Hf2CuAl (Amm2)

Hf2CuAl was derived from Sc2CuAl (Amm2) by replacing Sc by Hf.

We optimised the atoms and lattice with plane-wave r2SCAN in our DFT code, keeping the symmetry. For comparison we relaxed it with the hybrid HSE06 (our DFT code).

Computing times, on virtual CPUs of a shared Intel Xeon server
Method | k-points | One run
r2SCAN (our DFT code) | 9×12×12 | 2.1 min on 2 CPUs
r2SCAN (VASP) | 9×12×12 | not given
r2SCAN+SOC (our DFT code) | 9×12×12 | 4.4 min on 2 CPUs
HSE06 (our DFT code) | 7×10×10 | 2.3 min on 6 CPUs
One run is the wall time to compute the 4-atom cell from scratch, at fixed geometry with those k-points, plus any analysis of its bands, orbitals and charges, which differs between methods.

The plasma energy is the unscreened one, from the bands' slopes on the Fermi surface, which was sampled on a fine grid of its own, and not on the k-mesh. It is not the plasmon's energy, which is shifted by transitions between bands. Among metals that have been measured, Drude fits to optical data mostly come within 10% of such values for simple and noble metals. They are up to about 40% lower for transition metals and their compounds, and lower still for strongly correlated ones. The mean over directions is a root mean square. Spin-orbit coupling can matter with Hf: in tests on metals with 5d elements, it lowered the plasma energy by 5% typically and 17% at most. The product ρλ of resistivity and mean free path follows from the Fermi surface alone, which was sampled on a fine grid of its own, and not on the k-mesh. It assumes one mean free path λ for all electrons, and gives neither ρ nor λ by itself. The smaller it is, the less resistivity a thin film's or wire's surfaces add. As a guide to real films it is rough: among metals that have been measured, fits to resistivity against thickness match it for some, and are larger for most, at times tenfold. The mean over directions is a harmonic one. Spin-orbit coupling can matter with Hf: in tests on W and Pt, it raised ρλ by 10 to 25%. HSE06 tends to make a metal's bands too wide and its moments too large, so a GGA is often nearer to measurement.

Formation energy (eV/atom): r2SCAN gives −0.271, HSE06 gives −0.244
Volume per atom (Å³): r2SCAN gives 17.98, HSE06 gives 18.29
Drude plasma energy (mean over directions), in eV: r2SCAN gives 4.13
Resistivity times mean free path, ρλ (mean over directions), in 10⁻¹⁶ Ω m²: r2SCAN gives 11.6

It has no band gap in r2SCAN, and the states at the Fermi level are mainly Hf d. It has none in HSE06 either.

At 0 K, PBEsol in our DFT code finds an imaginary vibration in a supercell of 192 atoms, which may only come from too few k-points, though HSE06 finds no imaginary vibration at the zone centre.

The crystal is orthorhombic (Amm2). Its primitive cell in POSCAR format:
Hf2CuAl
1.0
4.1017 0 0
0 1.6445 5.3316
0 -1.6445 5.3316
Al Hf Cu
1 2 1
Direct
0.5 0.4081 0.4081
0 0.0079 0.0079
0.5 0.681 0.681
0 0.274 0.274